Crystal record: NbIrIn (P-62m)

This crystal was built from NbIrZn (P-62m) by replacing Zn by In.

The geometry is from r2SCAN (our DFT code, 500 eV cutoff) under symmetry constraints. Values from PBEsol (our DFT code) follow a separate relaxation.

Computing times, on virtual CPUs of a shared AMD EPYC server
Method | k-points | One run
r2SCAN (our DFT code) | 5×5×11 | 84 s on 1 CPU
PBEsol (our DFT code) | 5×5×11 | 43 s on 1 CPU
MS2 (VASP) | 5×5×11 | not given
HSE06 (our DFT code) | 5×5×10 | 1.8 min on 8 CPUs
HSE12s (our DFT code) | 5×5×10 | 2.2 min on 8 CPUs
One run is the wall time to compute the 9-atom cell from scratch, at fixed geometry with those k-points, plus any analysis of its bands, orbitals and charges, which differs between methods.

The resistivity is only the part that phonons cause in a perfect, ordered crystal, by the Boltzmann equation with harmonic phonons and no thermal expansion. In tests, half of 74 compounds measured 1.1 to 2 times r2SCAN's value, or 1.2 to 2.1 times PBEsol's, in part from their defects. A quarter measured more, carbides often several times as much, and a few about a third less than was computed. Spin-orbit coupling is left out, and can matter with Ir: in tests with Ta, W, Re, Ir and Pt, leaving it out put the resistivity 4 to 36% low. The mean over directions is the inverse of the mean conductivity, and is near a polycrystal's value.

The crystal is hexagonal (P-62m). Its primitive cell in JSON:
{"lattice_angstrom": [[7.7532, 0.0, 0.0], [-3.8766, 6.7144, 0.0], [0.0, 0.0, 2.9754]], "species": ["In", "In", "In", "Nb", "Nb", "Nb", "Ir", "Ir", "Ir"], "fractional": [[0.0, 0.295, 0.5], [0.295, 0.0, 0.5], [0.705, 0.705, 0.5], [0.0, 0.6301, 0.0], [0.6301, 0.0, 0.0], [0.3699, 0.3699, 0.0], [0.0, 0.0, 0.0], [0.6667, 0.3333, 0.5], [0.3333, 0.6667, 0.5]]}

At 0 K, r2SCAN finds no imaginary vibration in a supercell of 180 atoms.

Formation energy (eV/atom): r2SCAN gives −0.361, PBEsol gives −0.292
Volume per atom (Å³): r2SCAN gives 17.21, PBEsol gives 16.88
Resistivity from phonons at 300 K (mean over directions), in μΩ cm: r2SCAN gives 65.6, PBEsol gives 51.6
Bulk modulus (GPa): PBEsol gives 209

It has no band gap in r2SCAN, and the states at the Fermi level are mainly Nb d and Ir d. It has none in HSE06 or HSE12s either.